Computed properties of Sc2SnO5 (Pnma)

This crystal was built from Ga2SnO5 (Pnma; itself made from Al2SiO5 by substitution) by replacing Ga by Sc.

Quantum ESPRESSO relaxed the cell in PBEsol, with GBRV 1.5 ultrasoft PBEsol pseudopotentials, cutoffs of 60 Ry for the orbitals and 480 Ry for the density, and Gaussian smearing of 0.02 eV. A copy was also relaxed with the machine-learned potential SevenNet-l3i5.

Computing times, on virtual CPUs of a shared server
Method | k-points | One run
PBEsol (Quantum ESPRESSO) | 3×4×3 | 6.6 min on 16 CPUs
SevenNet-l3i5 | n/a | 1.7 s on 1 CPU
One run is the wall time to compute the 32-atom cell from scratch, at fixed geometry with those k-points, plus any analysis of its bands, orbitals and charges, which differs between methods.

data_Sc2SnO5
_symmetry_space_group_name_H-M 'Pnma'
_symmetry_Int_Tables_number 62
_cell_length_a 8.552
_cell_length_b 6.734
_cell_length_c 8.251
_cell_angle_alpha 90
_cell_angle_beta 90
_cell_angle_gamma 90
loop_
_atom_site_label
_atom_site_fract_x
_atom_site_fract_y
_atom_site_fract_z
O1 0.208 0.5036 0.1348
O2 0.0062 0.25 0.4848
O3 0.0895 0.25 0.8675
O4 0.4162 0.25 0.3734
Sc1 0 0 0
Sc2 0.3289 0.25 0.1547
Sn1 0.1699 0.25 0.6437

Sn has 4 O at 1.92 to 1.97 Å.

Method | Band gap (eV) | Formation energy (eV/atom) | Volume per atom (Å³) | Bulk modulus (GPa)
PBEsol | 2.98 | −2.730 | 14.85 | n/a
SevenNet-l3i5 | n/a | −2.664 | 15.46 | 83

In PBEsol the gap is indirect; the valence edge is mainly O p.

At 0 K, SevenNet-l3i5 finds no imaginary vibration in a supercell of 64 atoms.